Crystal record: FePtNi2N (P4/mmm)

This crystal was built from MnPtNi2N (P4/mmm) by replacing Mn by Fe.

How was it computed?
Structure relaxed by PBEsol in our DFT code. Relaxed separately: the hybrid HSE06 (our DFT code), the machine-learned potential MACE-MPA-0 and r2SCAN (our DFT code).

Computing times, on virtual CPUs of a shared AMD EPYC server
Method | k-points | One run
PBEsol (our DFT code) | 9×9×5 | 68 s on 1 CPU
r2SCAN (our DFT code) | 9×9×5 | 66 s on 1 CPU
r2SCAN-L (VASP) | 9×9×5 | not given
HSE06 (our DFT code) | 9×9×5 | 62 s on 16 CPUs
M06-SX (VASP) | 5×5×3 | not given
MACE-MPA-0 | n/a | under 1 s on 1 CPU
PBEsol+DMFT (w2dynamics) | 16×16×16 | not given
One run is the wall time to compute the 10-atom cell from scratch, at fixed geometry with those k-points, plus any analysis of its bands, orbitals and charges, which differs between methods. DMFT's k-points and times are for primitive cells, which can have fewer atoms, and one run covers its bands and all the iterations of its loop.

HSE06 tends to make a metal's bands too wide and its moments too large, so a GGA is often nearer to measurement. The density of states is a broadened average over interpolated bands, and can be 20% or more from the value at the Fermi level itself. Bulk FePtNi2N was computed with one antiparallel order, which can lower its symmetry. At its relaxed geometry under PBEsol, the parallel order ends about 45 meV per magnetic atom lower, so the moment, gap and stability given are not the ground state's.

Where are the atoms?
The crystal is tetragonal, P4/mmm (No. 123), with a = 3.779 Å, c = 3.754 Å. Its sites are N 1b (0, 0, 1/2); Fe 1a (0, 0, 0); Ni 2e (0, 1/2, 1/2); Pt 1c (1/2, 1/2, 0).

What does the calculation predict?
Formation energy (eV/atom): PBEsol gives −0.122, MACE-MPA-0 gives −0.111
Spin moment per atom (μB): PBEsol gives 0.00, HSE06 gives 0.36, r2SCAN gives 0.12
Volume per atom (Å³): PBEsol gives 10.72, MACE-MPA-0 gives 11.03
Bulk modulus (GPa): PBEsol gives 250, MACE-MPA-0 gives 189
Density of states within 0.4 eV of E_F (states/eV per atom): PBEsol gives 1.06, HSE06 gives 0.25, r2SCAN gives 0.76
Shear modulus (GPa): PBEsol gives 85, MACE-MPA-0 gives 77
Debye temperature from elasticity (K): PBEsol gives 407, MACE-MPA-0 gives 387

It has no band gap in PBEsol, and the states at the Fermi level are mainly Ni d and Fe d. It has none in HSE06 either. Dynamical mean-field theory (PBEsol+DMFT in w2dynamics; U = 7.2 eV and J = 0.82 eV on Fe d; U = 8.9 eV and J = 0.93 eV on Ni d; a static U of 6 eV on N p) describes the paramagnet at 600 K. Such results depend on U and J, and some true Mott insulators stay metals. The paramagnet is a metal whose carriers scatter strongly off the large moments of Fe, so no mass enhancement is given. It has unscreened d moments of up to 2.4 μB.

What is known of its stability?
At 0 K, PBEsol finds no imaginary vibration at the zone centre.